Computed properties of Sr4Ca4SiGe3 (I4mm)

This crystal was modelled from SrCaGe (P4/nmm) by replacing 25% of the Ge by Si in an ordered pattern.

How was it computed?
Structure relaxed by r2SCAN in the program VASP. Also run on that structure: the hybrid HSE06 (VASP). Relaxed separately: PBEsol (Quantum ESPRESSO) and the machine-learned potential SevenNet-l3i5.

Computing times, on virtual CPUs of a shared Intel Xeon server
Method | k-points | One run
r2SCAN (VASP) | 4×4×4 | not given
PBEsol (Quantum ESPRESSO) | 4×4×4 | 3.3 min on 6 CPUs
HSE06 (VASP) | 2×2×2 | not given
HSE03 (VASP) | 2×2×2 | not given
SevenNet-l3i5 | n/a | under 1 s on 1 CPU
One run is the wall time to compute the 12-atom cell from scratch, at fixed geometry with those k-points, plus any analysis of its bands, orbitals and charges, which differs between methods.

Where are the atoms?
The crystal is tetragonal (I4mm). Its primitive cell in fractional coordinates:
a, b, c = 7.001, 7.001, 9.184 Å; α, β, γ = 112.4°, 112.4°, 90°
Ca 0.0001 0.0001 0.9998
Ca 0.4997 0.4997 0.9998
Ca 0.0001 0.4997 0.9998
Ca 0.4997 0.0001 0.9998
Si 0.1363 0.1363 0.7726
Ge 0.6359 0.6359 0.7719
Ge 0.364 0.864 0.228
Ge 0.864 0.364 0.228
Sr 0.9334 0.9334 0.3668
Sr 0.4334 0.4334 0.3668
Sr 0.5667 0.0667 0.6334
Sr 0.0667 0.5667 0.6334

What does the calculation predict?
Band gap (eV): r2SCAN gives 0.65, HSE06 gives 0.87, PBEsol gives 0.29
Formation energy (eV/atom): r2SCAN gives −0.630, PBEsol gives −0.548, SevenNet-l3i5 gives −0.545
Volume per atom (Å³): r2SCAN gives 31.59, PBEsol gives 30.52, SevenNet-l3i5 gives 32.06
Bulk modulus (GPa): r2SCAN gives 34, PBEsol gives 34, SevenNet-l3i5 gives 32
Harmonic-mean electron mass (m_e): r2SCAN gives 0.376
Harmonic-mean hole mass (m_e): r2SCAN gives 0.42

In r2SCAN the gap is indirect; the valence edge is mainly Ge p.

What is known of its stability?
At 0 K, PBEsol finds no imaginary vibration at the zone centre.